Relaxed structures: CdCr2S4

The amount of Pt in CdCr2S4 was varied, by putting it in place of one Cr atom in cells of 28 and 14 atoms. In each cell the atoms and the lattice relaxed.

Pt substituting for Cr in CdCr2S4 (Fd-3m), 12.5% Pt, spin-polarized, relaxed in PBEsol (GPAW):
{"group": "P2/m", "cell": {"a": 7.217, "b": 7.16, "c": 10.135, "beta": 90.57}, "sites": [["Cd", "2m", 0.2494, 0, 0.8733], ["Cd", "2n", 0.2449, 0.5, 0.6265], ["Cr", "1b", 0, 0.5, 0], ["Cr", "1e", 0.5, 0.5, 0], ["Cr", "1g", 0.5, 0, 0.5], ["Cr", "4o", 0.254, 0.2507, 0.2491], ["Pt", "1c", 0, 0, 0.5], ["S", "2m", 0.0371, 0, 0.2652], ["S", "2m", 0.4709, 0, 0.2654], ["S", "2n", 0.0351, 0.5, 0.2347], ["S", "2n", 0.4713, 0.5, 0.2338], ["S", "4o", 0.2497, 0.2818, 0.015], ["S", "4o", 0.2554, 0.2188, 0.4829]]}

Pt substituting for Cr in CdCr2S4 (Fd-3m), 12.5% Pt, spin-polarized, relaxed in r2SCAN (VASP):
{"group": "P2/m", "cell": {"a": 7.307, "b": 7.27, "c": 10.27, "beta": 90.35}, "sites": [["Cd", "2m", 0.2494, 0, 0.8733], ["Cd", "2n", 0.2474, 0.5, 0.626], ["Cr", "1b", 0, 0.5, 0], ["Cr", "1e", 0.5, 0.5, 0], ["Cr", "1g", 0.5, 0, 0.5], ["Cr", "4o", 0.2527, 0.2507, 0.2495], ["Pt", "1c", 0, 0, 0.5], ["S", "2m", 0.0344, 0, 0.2663], ["S", "2m", 0.4706, 0, 0.2649], ["S", "2n", 0.033, 0.5, 0.2353], ["S", "2n", 0.4708, 0.5, 0.2342], ["S", "4o", 0.2495, 0.2807, 0.0145], ["S", "4o", 0.255, 0.2198, 0.484]]}

Pt substituting for Cr in CdCr2S4 (Fd-3m), 25% Pt, spin-polarized, relaxed in PBEsol (GPAW):
{"group": "R-3m", "cell": {"a": 7.133, "c": 17.868}, "sites": [["Cd", "6c", 0, 0, 0.3728], ["Cr", "9d", 0, 0.5, 0.5], ["Pt", "3a", 0, 0, 0], ["S", "6c", 0, 0, 0.2343], ["S", "18h", 0.0416, 0.5208, 0.757]]}

Pt substituting for Cr in CdCr2S4 (Fd-3m), 25% Pt, spin-polarized, relaxed in r2SCAN (VASP):
{"group": "R-3m", "cell": {"a": 7.26, "c": 17.969}, "sites": [["Cd", "6c", 0, 0, 0.3744], ["Cr", "9d", 0, 0.5, 0.5], ["Pt", "3a", 0, 0, 0], ["S", "6c", 0, 0, 0.235], ["S", "18h", 0.0407, 0.5203, 0.7563]]}
